Relaxed structures: YScN2

In YScN2, one N atom in 16 (site 6 of 8) was replaced by C, Si or Sb. All runs used one cell of 32 atoms, in which the atoms and the lattice relaxed.

YScN2 (Pmm2), relaxed in SOGGA (VASP):
{"group": "Pmm2", "cell": {"a": 4.676, "b": 4.68, "c": 9.329}, "sites": [["N", "1a", 0, 0, 0.2614], ["N", "1a", 0, 0, 0.742], ["N", "1b", 0, 0.5, 0.5015], ["N", "1b", 0, 0.5, 0.9991], ["N", "1c", 0.5, 0, 0.5083], ["N", "1c", 0.5, 0, 0.9891], ["N", "1d", 0.5, 0.5, 0.2421], ["N", "1d", 0.5, 0.5, 0.744], ["Sc", "1a", 0, 0, 0.5045], ["Sc", "1c", 0.5, 0, 0.7463], ["Sc", "1d", 0.5, 0.5, 0.5092], ["Sc", "1d", 0.5, 0.5, 0.9986], ["Y", "1a", 0, 0, 0.9965], ["Y", "1b", 0, 0.5, 0.2542], ["Y", "1b", 0, 0.5, 0.748], ["Y", "1c", 0.5, 0, 0.2554]]}

C substituting for N (site 6 of 8) in YScN2 (Pmm2), 1 in 16, spin-polarized, relaxed in r2SCAN (our DFT code):
32
Lattice="-4.7378 4.7091 0 -4.7378 -4.7091 0 -4.7378 0 9.4793" pbc="T T T"
N -4.738 -2.354 0.01
Y -4.738 0 0.021
N -4.738 2.354 0.01
N -7.096 0 0.095
N -2.38 0 0.095
N -7.107 -2.355 2.446
Y -4.738 -2.34 2.385
Sc -7.082 0 2.406
N -4.738 0 2.449
Sc -2.394 0 2.406
Y -4.738 2.34 2.385
N -7.107 2.355 2.446
C -9.476 0 2.456
Sc -7.107 -2.355 4.627
Sc -7.107 2.355 4.627
N -4.738 -2.357 4.728
N -7.081 0 4.674
Sc -4.738 0 4.71
N -2.394 0 4.674
N -4.738 2.357 4.728
Sc -9.476 0 4.75
N -9.476 0 6.995
N -4.738 0 6.988
Y -9.476 -2.354 7.066
Y -11.846 0 7.052
Y -7.105 0 7.052
Y -9.476 2.354 7.066
N -7.107 -2.355 7.217
N -7.107 2.355 7.217
Sc -7.107 -2.355 9.474
Y -4.738 0 9.464
Sc -7.107 2.355 9.474

C substituting for N (site 6 of 8) in YScN2 (Pmm2), 1 in 16, spin-polarized, relaxed in PBEsol (our DFT code) (doubtful):
32
Lattice="-4.6952 4.6909 0 -4.6952 -4.6909 0 -4.6952 0 9.3806" pbc="T T T"
Sc -7.043 -2.345 0.008
N -4.695 -2.34 0.003
Y -4.695 0 0.019
Sc -7.043 2.345 0.008
N -4.695 2.34 0.003
N -7.036 0 0.095
N -2.355 0 0.095
N -7.043 -2.345 2.408
Y -4.695 -2.322 2.36
C -9.39 0 2.432
Sc -7.043 0 2.381
N -4.695 0 2.428
Sc -2.347 0 2.381
N -7.043 2.345 2.408
Y -4.695 2.322 2.36
Sc -7.043 -2.345 4.591
N -7.028 0 4.626
N -2.363 0 4.626
Sc -7.043 2.345 4.591
N -4.695 -2.334 4.681
Sc -9.39 0 4.678
Sc -4.695 0 4.658
N -4.695 2.334 4.681
N -9.39 0 6.93
N -4.695 0 6.926
Y -9.39 -2.345 6.993
Y -11.738 0 6.981
Y -7.042 0 6.981
Y -9.39 2.345 6.993
N -7.043 -2.345 7.123
N -7.043 2.345 7.123
Y -4.695 0 9.378

C substituting for N (site 6 of 8) in YScN2 (Pmm2), 1 in 16, spin-polarized, relaxed in SOGGA (VASP) (doubtful):
32
Lattice="-4.6878 4.6835 0 -4.6878 -4.6835 0 -4.6878 0 9.3602" pbc="T T T"
Sc -7.032 -2.342 0.014
N -4.688 -2.336 0.003
Y -4.688 0 0.018
Sc -7.032 2.342 0.014
N -4.688 2.336 0.003
N -7.025 0 0.088
N -2.351 0 0.088
N -7.032 -2.342 2.394
Y -4.688 -2.318 2.356
C -9.376 0 2.425
Sc -7.032 0 2.375
N -4.688 0 2.421
Sc -2.344 0 2.375
N -7.032 2.342 2.394
Y -4.688 2.318 2.356
Sc -7.032 -2.342 4.592
N -7.017 0 4.619
Sc -4.688 0 4.65
N -2.359 0 4.619
Sc -7.032 2.342 4.592
N -4.688 -2.331 4.672
Sc -9.376 0 4.67
N -4.688 2.331 4.672
N -9.376 0 6.922
N -4.688 0 6.917
Y -9.376 -2.342 6.979
Y -11.72 0 6.969
Y -7.031 0 6.969
Y -9.376 2.342 6.979
N -7.032 -2.342 7.091
N -7.032 2.342 7.091
Y -4.688 0 9.357

Si substituting for N (site 6 of 8) in YScN2 (Pmm2), 1 in 16, relaxed in r2SCAN (our DFT code):
32
Lattice="-4.768 4.7845 0 -4.768 -4.7845 0 -4.768 0 9.5857" pbc="T T T"
N -7.124 0 0.057
N -2.412 0 0.057
Y -4.768 -2.248 2.403
Sc -7.025 0 2.43
Sc -2.511 0 2.43
Y -4.768 2.248 2.403
N -7.152 -2.392 2.485
Si -9.536 0 2.486
N -4.768 0 2.463
N -7.152 2.392 2.485
Sc -7.152 -2.392 4.665
Sc -7.152 2.392 4.665
N -4.768 -2.362 4.808
N -7.096 0 4.76
Sc -4.768 0 4.822
N -2.44 0 4.76
N -4.768 2.362 4.808
Sc -9.536 0 4.953
Y -9.536 -2.396 7.142
Y -11.926 0 7.134
N -9.536 0 7.094
Y -7.146 0 7.134
N -4.768 0 7.067
Y -9.536 2.396 7.142
N -7.152 -2.392 7.31
N -7.152 2.392 7.31
Y -4.768 0 9.448
Y -9.536 0 9.546
N -9.536 -2.376 9.576
Sc -7.152 -2.392 9.562
N -9.536 2.376 9.576
Sc -7.152 2.392 9.562

Si substituting for N (site 6 of 8) in YScN2 (Pmm2), 1 in 16, relaxed in PBEsol (our DFT code):
32
Lattice="-4.7297 4.7503 0 -4.7297 -4.7503 0 -4.7297 0 9.4839" pbc="T T T"
N -7.072 0 0.065
N -2.388 0 0.065
N -7.095 -2.375 2.445
Y -4.73 -2.23 2.378
Sc -6.961 0 2.401
N -4.73 0 2.438
Sc -2.498 0 2.401
Y -4.73 2.23 2.378
N -7.095 2.375 2.445
Si -9.459 0 2.458
Sc -7.095 -2.375 4.628
Sc -7.095 2.375 4.628
N -7.048 0 4.705
N -2.412 0 4.705
N -4.73 -2.351 4.752
Sc -4.73 0 4.76
N -4.73 2.351 4.752
Sc -9.459 0 4.906
N -9.459 0 7.023
N -4.73 0 6.995
Y -9.459 -2.378 7.068
Y -11.83 0 7.059
Y -7.089 0 7.059
Y -9.459 2.378 7.068
N -7.095 -2.375 7.217
N -7.095 2.375 7.217
Y -4.73 0 9.34
Y -9.459 0 9.448
N -9.459 -2.362 9.477
Sc -7.095 -2.375 9.477
N -9.459 2.362 9.477
Sc -7.095 2.375 9.477

Si substituting for N (site 6 of 8) in YScN2 (Pmm2), 1 in 16, relaxed in SOGGA (VASP):
32
Lattice="-4.7225 4.7421 0 -4.7225 -4.7421 0 -4.7225 0 9.4573" pbc="T T T"
Sc -2.361 -2.371 0
Sc -2.361 2.371 0
N -7.062 0 0.061
N -2.383 0 0.061
N -7.084 -2.371 2.429
Y -4.722 -2.226 2.373
Si -9.445 0 2.448
Sc -6.949 0 2.393
N -4.722 0 2.43
Sc -2.496 0 2.393
Y -4.722 2.226 2.373
N -7.084 2.371 2.429
Sc -7.084 -2.371 4.627
Sc -7.084 2.371 4.627
N -4.722 -2.349 4.738
N -7.04 0 4.692
Sc -4.722 0 4.747
N -2.405 0 4.692
N -4.722 2.349 4.738
Sc -9.445 0 4.895
Y -11.811 0 7.043
N -9.445 0 7.011
Y -7.079 0 7.043
N -4.722 0 6.979
Y -9.445 -2.374 7.05
Y -9.445 2.374 7.05
N -7.084 -2.371 7.181
N -7.084 2.371 7.181
Y -4.722 0 9.311
Y -9.445 0 9.423
N -9.445 -2.359 9.451
N -9.445 2.359 9.451

Si substituting for N (site 6 of 8) in YScN2 (Pmm2), 1 in 16, relaxed in HSE06 (our DFT code):
32
Lattice="-4.7545 4.767 0 -4.7545 -4.767 0 -4.7545 0 9.5879" pbc="T T T"
N -7.101 0 0.048
N -2.408 0 0.048
Y -4.754 -2.242 2.404
Sc -7.003 0 2.434
Sc -2.506 0 2.434
Y -4.754 2.242 2.404
N -7.132 -2.383 2.489
Si -9.509 0 2.488
N -4.754 0 2.46
N -7.132 2.383 2.489
Sc -7.132 -2.383 4.667
Sc -7.132 2.383 4.667
N -4.754 -2.348 4.812
N -7.07 0 4.762
Sc -4.754 0 4.836
N -2.439 0 4.762
N -4.754 2.348 4.812
Sc -9.509 0 4.953
Y -9.509 -2.387 7.144
Y -11.892 0 7.137
N -9.509 0 7.095
Y -7.125 0 7.137
N -4.754 0 7.067
Y -9.509 2.387 7.144
N -7.132 -2.383 7.311
N -7.132 2.383 7.311
Y -9.509 0 9.543
Y -4.754 0 9.455
N -9.509 -2.365 9.577
Sc -7.132 -2.383 9.558
N -9.509 2.365 9.577
Sc -7.132 2.383 9.558

Sb substituting for N (site 6 of 8) in YScN2 (Pmm2), 1 in 16, relaxed in r2SCAN (our DFT code):
32
Lattice="-4.7965 4.9376 -0.0075 -4.8027 -4.9436 0.0247 -4.8168 -0.035 9.5757" pbc="T T T"
Y -4.841 -2.253 2.394
Y -4.801 2.282 2.417
N -7.208 -2.634 2.52
Sb -9.584 0.014 2.503
N -4.796 0.021 2.457
Sc -7 0.138 2.487
Sc -2.591 0.091 2.495
N -7.202 2.323 2.487
Sc -7.236 -2.349 4.712
N -7.073 -0.121 4.75
Sc -7.331 2.521 4.706
N -9.522 -2.413 4.848
N -4.748 -2.265 4.816
N -7.223 4.765 4.756
Sc -4.822 -0.093 4.851
Sc -9.745 -0.259 5.042
N -9.638 -0.023 7.125
Y -7.237 -0.014 7.113
N -4.823 0.004 7.06
Y -9.639 2.418 7.117
Y -9.633 -2.535 7.176
N -7.214 -2.514 7.234
Y -12.044 -0.02 7.167
N -7.229 2.412 7.215
Y -4.847 -0.041 9.369
Y -9.622 -0.018 9.53
N -9.529 2.414 9.544
N -9.532 -2.464 9.558
Sc -12.096 -2.38 9.561
Sc -7.289 -2.365 9.558
N -11.977 -0.224 9.581
N -7.246 -0.215 9.568

Sb substituting for N (site 6 of 8) in YScN2 (Pmm2), 1 in 16, relaxed in PBEsol (our DFT code):
32
Lattice="-4.754 4.8673 -0.0096 -4.7557 -4.869 0.0176 -4.7629 -0.0277 9.5041" pbc="T T T"
N -7.103 -0.157 0.017
N -2.409 -0.153 0.011
Y -4.778 -2.216 2.372
N -4.761 0.021 2.439
Y -4.76 2.244 2.393
N -7.137 -2.548 2.477
Sb -9.51 0.02 2.472
Sc -6.942 0.088 2.45
Sc -2.574 0.067 2.451
N -7.144 2.322 2.458
Sc -7.143 -2.36 4.674
N -7.056 -0.101 4.715
Sc -7.221 2.482 4.666
N -7.176 4.747 4.711
N -9.462 -2.38 4.794
N -4.722 -2.258 4.775
Sc -4.767 -0.075 4.803
Sc -9.57 -0.204 5.001
N -4.772 0.003 7.001
Y -9.531 -2.485 7.112
Y -11.913 -0.014 7.092
N -9.533 -0.018 7.074
Y -7.151 -0.012 7.069
Y -9.532 2.395 7.062
N -7.138 -2.473 7.183
N -7.152 2.389 7.166
Y -4.78 -0.036 9.293
Sc -11.949 -2.356 9.494
N -9.459 -2.422 9.485
Sc -7.192 -2.35 9.49
Y -9.526 -0.013 9.454
N -9.458 2.396 9.481

Sb substituting for N (site 6 of 8) in YScN2 (Pmm2), 1 in 16, relaxed in HSE06 (our DFT code):
32
Lattice="-4.7834 4.9219 -0.0068 -4.789 -4.9273 0.0246 -4.8041 -0.034 9.5455" pbc="T T T"
N -7.139 -0.18 0.014
Y -4.83 -2.249 2.387
Y -4.792 2.276 2.413
N -7.185 -2.616 2.502
Sb -9.553 0.013 2.497
N -4.777 0.02 2.451
Sc -6.981 0.129 2.469
Sc -2.584 0.086 2.478
N -7.178 2.324 2.472
Sc -7.21 -2.344 4.695
N -7.055 -0.113 4.736
Sc -7.309 2.504 4.689
N -7.208 4.757 4.744
N -9.506 -2.412 4.833
N -4.745 -2.265 4.801
Sc -4.805 -0.088 4.836
Sc -9.72 -0.25 5.028
N -4.808 0.004 7.043
Y -12.011 -0.021 7.145
N -9.61 -0.023 7.101
Y -7.216 -0.014 7.089
Y -9.612 2.412 7.097
Y -9.606 -2.526 7.154
N -7.193 -2.504 7.209
N -7.21 2.405 7.192
Y -4.836 -0.039 9.342
N -9.507 -2.453 9.528
Sc -12.064 -2.374 9.541
Sc -7.27 -2.361 9.537
N -7.228 -0.206 9.547
Y -9.594 -0.017 9.496
N -9.504 2.408 9.514
